Relaxed structures: Au2Ag3

In Au2Ag3, a fraction x of the Au atoms was replaced by Cu. Every composition used one cell of 10 atoms with 4 of these sites, and the atoms and the lattice relaxed.

Au2Ag3 (C2/m), relaxed in r2SCAN (VASP):
{"group": "C2/m", "cell": {"a": 5.056, "b": 14.501, "c": 2.885, "beta": 124.76}, "sites": [["Ag", "2a", 0, 0, 0], ["Ag", "4g", 0, 0.2002, 0], ["Au", "4g", 0, 0.3993, 0]]}

Au2Ag3 (C2/m), relaxed in PBEsol (VASP):
{"group": "C2/m", "cell": {"a": 4.993, "b": 14.316, "c": 2.843, "beta": 124.65}, "sites": [["Ag", "2a", 0, 0, 0], ["Ag", "4g", 0, 0.2003, 0], ["Au", "4g", 0, 0.3995, 0]]}

CuAu3Ag6 (C2), relaxed in PBEsol (VASP):
{"group": "C2", "cell": {"a": 4.951, "b": 14.163, "c": 4.942, "beta": 110.35}, "sites": [["Ag", "2a", 0, 0.1997, 0], ["Ag", "2a", 0, 0.8022, 0], ["Ag", "2a", 0, 0.9971, 0], ["Ag", "2b", 0, 0.3017, 0.5], ["Ag", "2b", 0, 0.4977, 0.5], ["Ag", "2b", 0, 0.704, 0.5], ["Au", "2a", 0, 0.3991, 0], ["Au", "2a", 0, 0.6007, 0], ["Au", "2b", 0, 0.0966, 0.5], ["Cu", "2b", 0, 0.9013, 0.5]]}

CuAuAg3 (C2/c), relaxed in PBEsol (VASP):
{"group": "C2/c", "cell": {"a": 4.905, "b": 13.953, "c": 4.907, "beta": 110.6}, "sites": [["Ag", "4e", 0, 0.0525, 0.75], ["Ag", "4e", 0, 0.2511, 0.75], ["Ag", "4e", 0, 0.4511, 0.75], ["Au", "4e", 0, 0.1529, 0.25], ["Cu", "4e", 0, 0.3487, 0.25]]}

Cu3AuAg6 (C2), relaxed in PBEsol (VASP):
{"group": "C2", "cell": {"a": 4.8, "b": 13.967, "c": 4.793, "beta": 108.88}, "sites": [["Ag", "2a", 0, 0.2001, 0], ["Ag", "2a", 0, 0.8031, 0], ["Ag", "2a", 0, 0.9967, 0], ["Ag", "2b", 0, 0.3054, 0.5], ["Ag", "2b", 0, 0.4977, 0.5], ["Ag", "2b", 0, 0.7003, 0.5], ["Au", "2b", 0, 0.0969, 0.5], ["Cu", "2a", 0, 0.4029, 0], ["Cu", "2a", 0, 0.596, 0], ["Cu", "2b", 0, 0.9009, 0.5]]}

Cu2Ag3 (C2/m), relaxed in r2SCAN (VASP):
{"group": "C2/m", "cell": {"a": 4.583, "b": 14.671, "c": 2.858, "beta": 128.5}, "sites": [["Ag", "2a", 0, 0, 0], ["Ag", "4g", 0, 0.1932, 0], ["Cu", "4g", 0, 0.4043, 0]]}

Cu2Ag3 (C2/m), relaxed in PBEsol (VASP):
{"group": "C2/m", "cell": {"a": 4.59, "b": 14.292, "c": 2.82, "beta": 127.89}, "sites": [["Ag", "2a", 0, 0, 0], ["Ag", "4g", 0, 0.1943, 0], ["Cu", "4g", 0, 0.4036, 0]]}
